Co3Ag2 (P3m1)

The starting structure is that of Co (P6_3/mmc), with 2/5 of the Co replaced by Ag in one ordered arrangement.

How was it computed?
Structure relaxed by r2SCAN in our DFT code. Relaxed separately: PBEsol (our DFT code) and the machine-learned potential PET-OMat-S.

Computing times, on virtual CPUs of a shared AMD EPYC server
Method | k-points | One run
r2SCAN (our DFT code) | 13×13×2 | 2.1 min on 2 CPUs
r2SCAN (VASP) | 13×13×2 | not given
PBEsol (our DFT code) | 13×13×2 | 2.1 min on 1 CPU
r2SCAN (our DFT code, second run) | 13×13×2 | 2.5 min on 1 CPU
HSE06 (our DFT code) | 12×12×2 | 1.9 min on 16 CPUs
PET-OMat-S | n/a | under 1 s on 1 CPU
PBEsol+DMFT (w2dynamics) | 16×16×2 | not given
One run is the wall time to compute the 10-atom cell from scratch, at fixed geometry with those k-points, plus any analysis of its bands, orbitals and charges, which differs between methods. DMFT's k-points and times are for primitive cells, which can have fewer atoms, and one run covers its bands and all the iterations of its loop.

r2SCAN tends to overstate a metal's moments. The density of states is a broadened average over interpolated bands, and can be 20% or more from the value at the Fermi level itself. Bulk Co3Ag2 was computed with parallel spins. At its relaxed geometry under PBEsol, the lower of two antiparallel starts ends within 15 meV per magnetic atom, so the true order is left open. The k-mesh alone can make changes of about 3% in the density of states, so its trend here is hardly resolved. A review of the runs doubts the density of states from HSE06 (our DFT code), as the run may have ended in a false, metastable or unconverged electronic or spin state.

Where are the atoms?
The crystal is trigonal (P3m1). Its primitive cell in extended XYZ format, in Å:
10
Lattice="2.6841 0 0 -1.3421 2.3245 0 0 0 21.6904" pbc="T T T"
Co 1.342 0.775 1.646
Co 0 0 3.475
Co 1.342 0.775 5.375
Co 0 0 7.281
Co 1.342 0.775 9.103
Co 1.342 0.775 18.746
Ag 0 0 11.4
Ag 1.342 0.775 13.927
Ag 0 0 16.461
Ag 0 0 21.038

What does the calculation predict?
Method | Formation energy (eV/atom) | Bulk modulus (GPa) | Density of states within 0.4 eV of E_F (states/eV per atom)
r2SCAN | 0.256 | n/a | 0.70
PBEsol | 0.276 | n/a | 0.90
PET-OMat-S | 0.254 | 134 | n/a

The hybrid HSE06 in our DFT code disagrees on the density of states within 0.4 eV of E_F, giving 0.34 states/eV per atom. Local-orbital LDA in the program CP2K has no result, as it didn't converge within the allowed steps.

What is known of its stability?
At 0 K, PBEsol finds no imaginary vibration at the zone centre. In r2SCAN it is unstable against its elements.